Relaxed structures: La2Ni3

Films of La2Ni3 with (110) faces were cut to different thicknesses. Each has the bulk's composition, and bare surfaces. The in-plane lattice was held at the bulk's, and all atoms relaxed.

La2Ni3 (Cmce), relaxed in PBEsol (VASP):
{"group": "Cmce", "cell": {"a": 4.936, "b": 9.514, "c": 7.785}, "sites": [["La", "8f", 0, 0.1537, 0.5946], ["Ni", "4a", 0, 0, 0], ["Ni", "8e", 0.25, 0.0918, 0.25]]}

The (110) surface of La2Ni3 (Cmce), 4.4 Å film, relaxed in PBEsol (VASP):
10
Lattice="7.7854 0 0 0 5.3589 0 0 0 16.577" pbc="T T F"
La 2.803 1.454 6.714
La 7.312 4.133 6.694
Ni 5.049 0.184 8.065
Ni 5.073 2.857 8.063
Ni 7.013 1.502 8.256
Ni 3.12 4.181 8.321
Ni 1.156 0.14 8.512
Ni 1.18 2.826 8.514
La 3.419 1.55 9.883
La 6.695 4.23 9.863

The (110) surface of La2Ni3 (Cmce), 6.6 Å film, relaxed in PBEsol (VASP):
15
Lattice="7.7854 0 0 0 5.3589 0 0 0 18.7677" pbc="T T F"
La 4.354 3.329 6.583
Ni 5.313 0.738 7.243
Ni 7.762 1.908 7.552
Ni 1.945 3.191 7.938
La 7.362 4.679 8.075
La 2.782 0.797 8.237
Ni 5.892 2.41 8.78
Ni 3.893 3.41 9.384
Ni 1.893 4.41 9.988
La 5.003 0.664 10.531
La 0.423 2.141 10.693
Ni 5.841 3.628 10.829
Ni 0.023 4.911 11.216
Ni 2.473 0.722 11.524
La 3.431 3.491 12.185

The (110) surface of La2Ni3 (Cmce), 8.8 Å film, relaxed in PBEsol (VASP):
20
Lattice="7.7854 0 0 0 5.3589 0 0 0 20.9583" pbc="T T F"
La 4.801 3.157 6.683
Ni 5.355 0.629 7.275
La 2.571 0.485 7.419
Ni 0.061 1.934 7.54
Ni 2.112 3.178 7.916
La 7.332 4.624 8.549
Ni 6.035 2.167 8.982
Ni 3.978 3.251 9.416
Ni 2.037 4.529 9.966
La 4.644 0.521 10.491
La 0.751 2.076 10.468
Ni 5.93 3.427 10.993
Ni 0.085 4.705 11.542
Ni 2.142 0.43 11.977
La 3.44 3.333 12.409
Ni 6.004 4.778 13.043
Ni 3.954 0.664 13.419
La 6.464 2.112 13.539
Ni 1.462 1.969 13.684
La 0.909 4.799 14.275
